Relaxed structures: MgO2

In MgO2, one O atom in 32 was replaced by B, Se or Br. All runs used one cell of 48 atoms, in which the atoms and the lattice relaxed.

MgO2 (Pa-3), relaxed in SOGGA (VASP):
{"group": "Pa-3", "cell": {"a": 4.83}, "sites": [["Mg", "4b", 0, 0, 0.5], ["O", "8c", 0.0887, 0.0887, 0.0887]]}

B substituting for O in MgO2 (Pa-3), 1 in 32, spin-polarized, relaxed in r2SCAN (our DFT code):
{"group": "R3", "cell": {"a": 13.747, "c": 8.441}, "sites": [["B", "3a", 0, 0, 0.4704], ["Mg", "3a", 0, 0, 0.9966], ["Mg", "9b", 0, 0.2519, 0.9986], ["Mg", "9b", 0.003, 0.499, 0.9992], ["Mg", "9b", 0.0828, 0.6674, 0.6648], ["Mg", "9b", 0.0863, 0.9127, 0.673], ["Mg", "9b", 0.1768, 0.0873, 0.321], ["O", "3a", 0, 0, 0.6192], ["O", "9b", 0.0044, 0.5034, 0.5853], ["O", "9b", 0.0252, 0.637, 0.1355], ["O", "9b", 0.0252, 0.1371, 0.133], ["O", "9b", 0.0301, 0.2089, 0.4675], ["O", "9b", 0.0514, 0.3523, 0.197], ["O", "9b", 0.0524, 0.857, 0.1919], ["O", "9b", 0.1396, 0.1145, 0.8639], ["O", "9b", 0.1434, 0.6982, 0.1939], ["O", "9b", 0.1671, 0.8317, 0.743], ["O", "9b", 0.1907, 0.4693, 0.4703]]}

B substituting for O in MgO2 (Pa-3), 1 in 32, spin-polarized, relaxed in PBEsol (our DFT code):
{"group": "R3", "cell": {"a": 13.756, "c": 8.455}, "sites": [["B", "3a", 0, 0, 0.4705], ["Mg", "3a", 0, 0, 0.9964], ["Mg", "9b", 0, 0.2519, 0.9984], ["Mg", "9b", 0.0029, 0.4988, 0.9992], ["Mg", "9b", 0.0827, 0.6672, 0.6649], ["Mg", "9b", 0.0862, 0.9127, 0.6729], ["Mg", "9b", 0.176, 0.0871, 0.3212], ["O", "3a", 0, 0, 0.6202], ["O", "9b", 0.0041, 0.5031, 0.5848], ["O", "9b", 0.0254, 0.1373, 0.133], ["O", "9b", 0.0255, 0.6371, 0.1358], ["O", "9b", 0.0297, 0.2091, 0.4679], ["O", "9b", 0.0519, 0.3533, 0.1963], ["O", "9b", 0.0529, 0.8574, 0.1917], ["O", "9b", 0.1399, 0.1145, 0.8639], ["O", "9b", 0.1431, 0.6978, 0.1938], ["O", "9b", 0.1671, 0.8316, 0.7435], ["O", "9b", 0.191, 0.4695, 0.4705]]}

B substituting for O in MgO2 (Pa-3), 1 in 32, spin-polarized, relaxed in SOGGA (VASP):
{"group": "R3", "cell": {"a": 13.72, "c": 8.437}, "sites": [["B", "3a", 0, 0, 0.4701], ["Mg", "3a", 0, 0, 0.9963], ["Mg", "9b", 0.0028, 0.4988, 0.9992], ["Mg", "9b", 0.0815, 0.4148, 0.665], ["Mg", "9b", 0.0826, 0.6672, 0.665], ["Mg", "9b", 0.086, 0.9128, 0.6728], ["Mg", "9b", 0.1757, 0.0871, 0.3212], ["O", "3a", 0, 0, 0.6211], ["O", "9b", 0.0041, 0.503, 0.5852], ["O", "9b", 0.0252, 0.1373, 0.1328], ["O", "9b", 0.0253, 0.6369, 0.1357], ["O", "9b", 0.0296, 0.2093, 0.468], ["O", "9b", 0.0521, 0.3536, 0.196], ["O", "9b", 0.053, 0.8572, 0.1918], ["O", "9b", 0.1398, 0.1147, 0.8642], ["O", "9b", 0.1435, 0.6979, 0.1939], ["O", "9b", 0.1671, 0.8317, 0.7431], ["O", "9b", 0.1908, 0.4693, 0.4704]]}

Se substituting for O in MgO2 (Pa-3), 1 in 32, relaxed in r2SCAN (our DFT code):
{"group": "R3", "cell": {"a": 13.881, "c": 8.442}, "sites": [["Mg", "3a", 0, 0, 0.9987], ["Mg", "9b", 0.0028, 0.5003, 0.0011], ["Mg", "9b", 0.0827, 0.9164, 0.6713], ["Mg", "9b", 0.0843, 0.6696, 0.6648], ["Mg", "9b", 0.0852, 0.4168, 0.6652], ["Mg", "9b", 0.1894, 0.0949, 0.3249], ["O", "3a", 0, 0, 0.6285], ["O", "9b", 0.002, 0.5007, 0.4083], ["O", "9b", 0.0111, 0.5063, 0.584], ["O", "9b", 0.0237, 0.6376, 0.1357], ["O", "9b", 0.025, 0.2211, 0.4717], ["O", "9b", 0.0262, 0.1385, 0.1345], ["O", "9b", 0.0501, 0.3527, 0.1974], ["O", "9b", 0.0548, 0.8559, 0.1908], ["O", "9b", 0.14, 0.6984, 0.198], ["O", "9b", 0.141, 0.1138, 0.8677], ["O", "9b", 0.1904, 0.4683, 0.4706], ["Se", "3a", 0, 0, 0.414]]}

Se substituting for O in MgO2 (Pa-3), 1 in 32, relaxed in PBEsol (our DFT code):
{"group": "R3", "cell": {"a": 13.895, "c": 8.447}, "sites": [["Mg", "3a", 0, 0, 0.9987], ["Mg", "9b", 0.0029, 0.5003, 0.0014], ["Mg", "9b", 0.0826, 0.9166, 0.6709], ["Mg", "9b", 0.0844, 0.6697, 0.6648], ["Mg", "9b", 0.0854, 0.4168, 0.6654], ["Mg", "9b", 0.1899, 0.0953, 0.325], ["O", "3a", 0, 0, 0.6283], ["O", "9b", 0.0022, 0.5008, 0.4085], ["O", "9b", 0.0117, 0.5066, 0.5834], ["O", "9b", 0.0242, 0.6378, 0.1359], ["O", "9b", 0.0245, 0.2207, 0.4717], ["O", "9b", 0.0265, 0.1383, 0.1352], ["O", "9b", 0.0503, 0.353, 0.1974], ["O", "9b", 0.055, 0.8563, 0.1908], ["O", "9b", 0.1398, 0.6983, 0.1979], ["O", "9b", 0.1411, 0.1136, 0.8676], ["O", "9b", 0.1907, 0.4684, 0.4709], ["Se", "3a", 0, 0, 0.4128]]}

Se substituting for O in MgO2 (Pa-3), 1 in 32, relaxed in SOGGA (VASP):
{"group": "R3", "cell": {"a": 13.865, "c": 8.424}, "sites": [["Mg", "3a", 0, 0, 0.9985], ["Mg", "9b", 0.003, 0.5003, 0.0014], ["Mg", "9b", 0.0826, 0.9165, 0.6707], ["Mg", "9b", 0.0844, 0.6698, 0.6648], ["Mg", "9b", 0.0854, 0.4168, 0.6654], ["Mg", "9b", 0.1901, 0.0954, 0.3248], ["O", "3a", 0, 0, 0.629], ["O", "9b", 0.0022, 0.5008, 0.4081], ["O", "9b", 0.0121, 0.5068, 0.5837], ["O", "9b", 0.024, 0.6377, 0.1357], ["O", "9b", 0.0245, 0.2203, 0.4716], ["O", "9b", 0.0261, 0.138, 0.1353], ["O", "9b", 0.0502, 0.3528, 0.1976], ["O", "9b", 0.0549, 0.8561, 0.1911], ["O", "9b", 0.14, 0.6984, 0.1981], ["O", "9b", 0.141, 0.1137, 0.8677], ["O", "9b", 0.1905, 0.4683, 0.4706], ["Se", "3a", 0, 0, 0.4126]]}

Br substituting for O in MgO2 (Pa-3), 1 in 32, spin-polarized, relaxed in r2SCAN (our DFT code):
{"group": "R3", "cell": {"a": 13.887, "c": 8.474}, "sites": [["Br", "3a", 0, 0, 0.4009], ["Mg", "3a", 0, 0, 0.9974], ["Mg", "9b", 0.0016, 0.5003, 0.0003], ["Mg", "9b", 0.0817, 0.9173, 0.6736], ["Mg", "9b", 0.0833, 0.6697, 0.6663], ["Mg", "9b", 0.0842, 0.4152, 0.6637], ["Mg", "9b", 0.19, 0.0942, 0.3207], ["O", "3a", 0, 0, 0.661], ["O", "9b", 0.0033, 0.5015, 0.4086], ["O", "9b", 0.0117, 0.5064, 0.5837], ["O", "9b", 0.0245, 0.6377, 0.1358], ["O", "9b", 0.0259, 0.2204, 0.4697], ["O", "9b", 0.0269, 0.1414, 0.1318], ["O", "9b", 0.0523, 0.3546, 0.1948], ["O", "9b", 0.0551, 0.8561, 0.192], ["O", "9b", 0.1418, 0.6982, 0.1943], ["O", "9b", 0.1447, 0.1154, 0.8726], ["O", "9b", 0.1895, 0.4661, 0.4724]]}

Br substituting for O in MgO2 (Pa-3), 1 in 32, spin-polarized, relaxed in PBEsol (our DFT code):
{"group": "R3", "cell": {"a": 13.904, "c": 8.474}, "sites": [["Br", "3a", 0, 0, 0.4004], ["Mg", "3a", 0, 0, 0.9969], ["Mg", "9b", 0.0016, 0.5003, 0.0005], ["Mg", "9b", 0.0815, 0.9176, 0.6732], ["Mg", "9b", 0.0834, 0.6699, 0.6664], ["Mg", "9b", 0.0844, 0.4151, 0.664], ["Mg", "9b", 0.1905, 0.0945, 0.3208], ["O", "3a", 0, 0, 0.6591], ["O", "9b", 0.0037, 0.5017, 0.4088], ["O", "9b", 0.0123, 0.5067, 0.5833], ["O", "9b", 0.0249, 0.638, 0.136], ["O", "9b", 0.0255, 0.2202, 0.4697], ["O", "9b", 0.0272, 0.1412, 0.1325], ["O", "9b", 0.0526, 0.3551, 0.1947], ["O", "9b", 0.0553, 0.8566, 0.1922], ["O", "9b", 0.1417, 0.698, 0.1941], ["O", "9b", 0.1449, 0.1152, 0.8724], ["O", "9b", 0.1897, 0.4661, 0.4727]]}

Br substituting for O in MgO2 (Pa-3), 1 in 32, spin-polarized, relaxed in SOGGA (VASP):
{"group": "R3", "cell": {"a": 13.872, "c": 8.449}, "sites": [["Br", "3a", 0, 0, 0.4007], ["Mg", "3a", 0, 0, 0.9966], ["Mg", "9b", 0.0016, 0.5003, 0.0005], ["Mg", "9b", 0.0816, 0.9175, 0.6729], ["Mg", "9b", 0.0833, 0.6699, 0.6665], ["Mg", "9b", 0.0844, 0.4151, 0.6639], ["Mg", "9b", 0.1905, 0.0945, 0.3207], ["O", "3a", 0, 0, 0.6594], ["O", "9b", 0.0036, 0.5016, 0.4084], ["O", "9b", 0.0126, 0.5068, 0.5837], ["O", "9b", 0.0247, 0.6378, 0.1359], ["O", "9b", 0.0256, 0.22, 0.4697], ["O", "9b", 0.0269, 0.1409, 0.1325], ["O", "9b", 0.0525, 0.3548, 0.1949], ["O", "9b", 0.0552, 0.8564, 0.1925], ["O", "9b", 0.1419, 0.6981, 0.1943], ["O", "9b", 0.1448, 0.1154, 0.8724], ["O", "9b", 0.1895, 0.4661, 0.4723]]}
